Relaxed structures: WMoO6

One point defect at a time was put into WMoO6: O vacancy (next to 1 Mo); W vacancy; Mo-on-W antisite. The perfect cell has 32 atoms. Its lattice was held, and the atoms relaxed.

A neutral O vacancy (next to 1 Mo) in WMoO6 (P4mm), 32-atom cell, spin-polarized, relaxed in r2SCAN (VASP):
{"group": "I4mm", "cell": {"a": 10.592, "c": 8.025}, "sites": [["Mo", "2a", 0, 0, 0.0204], ["Mo", "2a", 0, 0, 0.4753], ["Mo", "4b", 0, 0.5, 0.4545], ["O", "2a", 0, 0, 0.2484], ["O", "4b", 0, 0.5, 0.2419], ["O", "8c", 0.122, 0.122, 0.524], ["O", "8c", 0.1231, 0.1231, 0.9849], ["O", "8c", 0.2396, 0.2396, 0.2507], ["O", "16e", 0.1252, 0.3743, 0.4938], ["W", "8c", 0.2495, 0.2495, 0.0318]]}

A neutral Mo-on-W antisite in WMoO6 (P4mm), 32-atom cell, relaxed in r2SCAN (VASP):
{"group": "I4mm", "cell": {"a": 10.592, "c": 8.025}, "sites": [["Mo", "2a", 0, 0, 0.7882], ["Mo", "8c", 0.2496, 0.2496, 0.7109], ["O", "2a", 0, 0, 0.0023], ["O", "2a", 0, 0, 0.5035], ["O", "4b", 0, 0.5, 0.0047], ["O", "8c", 0.125, 0.125, 0.7515], ["O", "8c", 0.1254, 0.1254, 0.2479], ["O", "8c", 0.2488, 0.2488, 0.4982], ["O", "16e", 0.1253, 0.3745, 0.7503], ["W", "2a", 0, 0, 0.2865], ["W", "4b", 0, 0.5, 0.2864]]}
